Relaxed structures: GeTe

In GeTe, every Ge atom was replaced by Cd, Sn or Pb. Each began in the structure of GeTe, and the atoms and the lattice relaxed within its symmetry.

CdTe (Fm-3m), relaxed in rVV10:
{"group": "Fm-3m", "cell": {"a": 6.161}, "sites": [["Cd", "4a", 0, 0, 0], ["Te", "4b", 0, 0, 0.5]]}

PbTe (Fm-3m), relaxed in rVV10:
{"group": "Fm-3m", "cell": {"a": 6.597}, "sites": [["Pb", "4b", 0, 0, 0.5], ["Te", "4a", 0, 0, 0]]}

SnTe (R-3m), held on the lattice of GeTe, relaxed in rVV10:
{"group": "R-3m", "cell": {"a": 4.271, "c": 11.149}, "sites": [["Sn", "3a", 0, 0, 0], ["Te", "3b", 0, 0, 0.5]]}
